Trigonal Mg2SCl2 from first principles

The starting structure is a calculated one from the Alexandria database (agm002375275).

Structure relaxed by r2SCAN+D3(BJ) in the program VASP. Also run on that structure: the hybrid HSE06+D3(BJ) (VASP).

Computing times, on virtual CPUs of a shared Intel Xeon server
Method | k-points | One run
r2SCAN+D3(BJ) (VASP) | 8×8×8 | 79 s on 1 CPU
LMBJ (VASP) | 8×8×8 | 2.1 min on 1 CPU
r2SCAN+D4 (VASP) | 8×8×8 | 1.8 min on 1 CPU
r2SCANh (VASP) | 4×4×4 | 3.2 min on 1 CPU
HSE06+D3(BJ) (VASP) | 4×4×4 | 3.1 min on 1 CPU
HSE06+BSE (VASP) | 7×7×7 | 10 min on 16 CPUs
One run is the wall time to compute the 5-atom cell from scratch, at fixed geometry with those k-points, plus any analysis of its bands, orbitals and charges, which differs between methods. The time of a method with +BSE in its name includes its semilocal bands and screening, but not the run whose gap it borrows.

The formation energy's elemental references include the S8 molecule. For the thermal conductivity, force constants were fitted to randomly displaced supercells, with k-meshes of their own, for the phonons' Boltzmann equation with three-phonon, four-phonon and isotope scattering. The crystal is perfect, ordered and at its 0 K volume, and conduction and scattering by electrons are left out. With r2SCAN or PBEsol, half of about 90 measured crystals came within a fifth and nine in ten within a factor of 2, not counting the softest and most anharmonic, for which no value is given. Heat that tunnels between modes is added, by Wigner's formula. Where no program gave Born charges under r2SCAN, PBEsol's were used, which in eleven tests changed a value by up to 4%. In about ten layered crystals, r2SCAN with dispersion was typically 40% too high along the layers, and 0.8 to 2.2 times the measured value across them. A learned potential lacks long-range dipole forces, and is typically 10 to 25% from DFT.

data_Mg2SCl2
_symmetry_space_group_name_H-M 'R-3m'
_symmetry_Int_Tables_number 166
_cell_length_a 3.628
_cell_length_b 3.628
_cell_length_c 26.257
_cell_angle_alpha 90
_cell_angle_beta 90
_cell_angle_gamma 120
loop_
_atom_site_label
_atom_site_fract_x
_atom_site_fract_y
_atom_site_fract_z
Mg1 0 0 0.3906
S1 0 0 0
Cl1 0 0 0.2246

At 0 K, r2SCAN+D3(BJ) finds no imaginary vibration at the zone centre.

Property | Method and value
Band gap (eV) | r2SCAN+D3(BJ) gives 4.77, HSE06+D3(BJ) gives 5.20
Formation energy (eV/atom) | r2SCAN+D3(BJ) gives −2.026
Volume per atom (Å³) | r2SCAN+D3(BJ) gives 19.96
Mean lattice thermal conductivity at 300 K (W/(m K)) | r2SCAN+D3(BJ) gives 6.25

In r2SCAN+D3(BJ) the gap is indirect; the valence edge is mainly S p; the conduction edge is mainly Mg s. Excitons were added by the Bethe-Salpeter equation (HSE06+BSE, in VASP), on PBEsol bands moved rigidly to the gap of HSE06+D3(BJ). The equation's k-mesh and limited bands can put its refractive index 5% off, or 10% near the absorption edge. HSE06's gap is often 1 to 3 eV too narrow in a wide-gap crystal, and about 1 eV in a thin film, which puts the excitons too low by as much, and an index up to 15% too high. In HSE06+BSE, the mean refractive index at 589 nm is 2.09.